Pd4AuCuSn4 (Pm)

The starting structure is that of Pd2AuSn2 (P3m1), with 1/2 of the Au replaced by Cu in one ordered arrangement.

We optimised the atoms and lattice with plane-wave r2SCAN in our DFT code, keeping the symmetry. For comparison we relaxed it with the hybrid HSE06 (our DFT code), PBEsol (our DFT code) and the machine-learned potential PET-OMat-S.

Computing times, on virtual CPUs of a shared AMD EPYC server
Method | k-points | One run
r2SCAN (our DFT code) | 6×7×4 | 2.6 min on 1 CPU
PBEsol (our DFT code) | 6×7×4 | 97 s on 1 CPU
MS-B86bl (VASP) | 6×7×4 | not given
r2SCAN+SOC (our DFT code) | 6×7×4 | 2.1 min on 4 CPUs
HSE06 (our DFT code) | 6×7×4 | 81 s on 8 CPUs
PET-OMat-S | n/a | under 1 s on 1 CPU
One run is the wall time to compute the 10-atom cell from scratch, at fixed geometry with those k-points, plus any analysis of its bands, orbitals and charges, which differs between methods.

HSE06 tends to make a metal's bands too wide and its moments too large, so a GGA is often nearer to measurement. The density of states is a broadened average over interpolated bands, and can be 20% or more from the value at the Fermi level itself. The k-mesh alone can make changes of about 3% in the density of states, so its trend here is hardly resolved.

Formation energy (eV/atom): r2SCAN gives −0.332, HSE06 gives −0.483, PBEsol gives −0.383, PET-OMat-S gives −0.361
Volume per atom (Å³): r2SCAN gives 18.94, HSE06 gives 18.90, PBEsol gives 18.58, PET-OMat-S gives 19.56
Density of states at E_F (states/eV per atom): r2SCAN gives 0.32, HSE06 gives 0.26, PBEsol gives 0.36

It has no band gap in r2SCAN. It has none in HSE06 either.

At 0 K, PET-OMat-S finds almost no stiffness against one strain.

The crystal is monoclinic, Pm (No. 6), with a = 5.538 Å, b = 4.459 Å, c = 7.670 Å, β = 91.1°. Its sites are Cu 1a (0.997, 0, 0.831); Pd 1a (0.239, 0, 0.162), 1b (0.492, 1/2, 0.350), 1b (0.207, 1/2, 0.669), 1a (0.511, 0, 0.833); Sn 1a (0.742, 0, 0.159), 1b (0.300, 1/2, 0.998), 1b (0.732, 1/2, 0.678), 1a (0.301, 0, 0.504); Au 1b (0.979, 1/2, 0.316).